Relaxed structures: Sn2SSe

In a sheet of Sn2SSe, a fraction x of the Sn atoms was replaced by Ge. Every composition used one cell of 12 atoms with 6 of these sites, and the atoms and the in-plane lattice relaxed.

A sheet of Sn2SSe, relaxed in PBEsol (GPAW):
12
Lattice="4.1214 4.2144 0 -8.2563 4.2271 0 0 0 15.9867" pbc="T T F"
Sn 0.014 0.597 6.613
Sn -4.117 4.82 6.613
Sn 0.009 4.816 6.613
S -2.074 2.994 6.832
S 2.052 2.989 6.832
S -2.078 7.212 6.832
Se -0.008 0.866 9.281
Se -4.139 5.089 9.281
Se -0.013 5.085 9.281
Sn -2.065 2.869 9.388
Sn 2.061 2.865 9.388
Sn -2.07 7.088 9.388

A sheet of Sn2SSe, relaxed in PBE (SIESTA):
12
Lattice="4.2383 4.3897 0 -8.4849 4.3977 0 0 0 15.9867" pbc="T T F"
Sn 0.007 0.586 6.566
Sn -4.237 4.981 6.566
Sn 0.004 4.978 6.566
S -2.126 3.154 6.813
S 2.115 3.152 6.813
S -2.129 7.547 6.813
Se -0.004 0.935 9.301
Se -4.248 5.33 9.301
Se -0.007 5.327 9.301
Sn 2.118 2.949 9.434
Sn -2.123 2.951 9.434
Sn -2.125 7.344 9.434

A sheet of Sn5GeS3Se3, relaxed in PBEsol (GPAW):
12
Lattice="4.085 4.1767 0 -8.1673 4.1743 0 0 0 15.8513" pbc="T T F"
Sn -4.069 4.781 6.534
Sn 0.006 0.599 6.558
Sn -0.009 4.819 6.56
S 2.047 2.951 6.737
S -2.051 2.962 6.8
S -2.042 7.113 6.791
Ge 2.007 2.761 9.089
Se 0.058 0.911 9.221
Se 0.046 4.981 9.227
Se -4.172 5.096 9.196
Sn -2.033 2.837 9.361
Sn -2.03 6.986 9.359

A sheet of Sn5GeS3Se3, relaxed in PBE (SIESTA):
12
Lattice="4.1924 4.3729 0 -8.3868 4.3751 0 0 0 15.8513" pbc="T T F"
Sn 0.008 0.575 6.503
Sn -4.186 4.958 6.481
Sn -0.007 5.003 6.529
S 2.099 3.129 6.733
S -2.104 3.152 6.779
S -2.106 7.488 6.767
Ge 2.069 2.836 9.14
Se 0.073 1.005 9.229
Se -4.29 5.363 9.207
Se 0.026 5.285 9.26
Sn -2.072 2.939 9.404
Sn -2.096 7.286 9.401

A sheet of SnGeSSe, relaxed in PBEsol (GPAW):
12
Lattice="3.9942 4.1437 0 -7.9748 4.1314 0 0 0 15.7905" pbc="T T F"
Sn -0.019 0.627 6.534
Sn -3.933 4.728 6.484
Ge -0.022 4.672 6.72
S -1.964 7.03 6.695
S -1.894 2.994 6.792
S 1.887 2.982 6.761
Ge -2.01 6.885 9.046
Ge 1.977 2.721 9.111
Se -4.017 5.098 9.146
Se 0.081 0.835 9.213
Se -0.034 5.032 9.189
Sn -1.969 2.775 9.37

A sheet of SnGeSSe, relaxed in PBE (SIESTA):
12
Lattice="4.0839 4.3854 0 -8.1605 4.3789 0 0 0 15.7905" pbc="T T F"
Sn -4.023 4.953 6.417
Sn -0.031 0.621 6.504
Ge -0.016 4.875 6.652
S -2.034 7.515 6.675
S -1.935 3.207 6.793
S 1.934 3.188 6.774
Se -4.098 5.451 9.134
Ge -2.061 7.237 9.081
Se 0.087 0.959 9.248
Ge 2.027 2.826 9.177
Se -0.056 5.377 9.172
Sn -2.011 2.906 9.432

A sheet of SnGe5S3Se3, relaxed in PBEsol (GPAW):
12
Lattice="3.8962 4.0697 0 -7.7995 4.0759 0 0 0 15.7297" pbc="T T F"
Sn 0.031 4.685 6.456
Ge 0.027 0.533 6.685
S -2.058 2.905 6.716
S 2.068 2.902 6.681
Ge -3.934 4.617 6.718
S -1.972 7.039 6.733
Ge 1.959 2.708 9.039
Ge -1.961 2.697 9.068
Se -0.026 4.944 9.141
Ge -1.948 6.737 9.094
Se 0.005 0.913 9.157
Se -3.913 4.958 9.201

A sheet of SnGe5S3Se3, relaxed in PBE (SIESTA):
12
Lattice="3.9617 4.3835 0 -7.9358 4.3952 0 0 0 15.7297" pbc="T T F"
Sn 0.021 5.003 6.419
Ge 0.043 0.497 6.593
Ge -4.013 4.882 6.637
S -2.108 3.185 6.72
S 2.103 3.213 6.69
S -1.997 7.615 6.775
Se 0.011 1.072 9.112
Ge -2.002 2.843 9.126
Ge 2.001 2.858 9.099
Se -3.984 5.412 9.173
Se -0.025 5.403 9.159
Ge -1.994 7.197 9.186

A sheet of Ge2SSe, relaxed in PBE (SIESTA):
12
Lattice="3.8884 4.4087 0 -7.7967 4.4271 0 0 0 15.7069" pbc="T T F"
Ge 0.006 0.503 6.581
Ge -3.896 4.924 6.581
Ge -0.001 4.918 6.581
S -1.956 3.265 6.709
S 1.939 3.258 6.709
S -1.963 7.679 6.709
Se -0.006 1.043 9.116
Ge -1.95 2.858 9.111
Ge 1.945 2.852 9.111
Se -3.908 5.464 9.116
Se -0.013 5.457 9.116
Ge -1.956 7.273 9.111
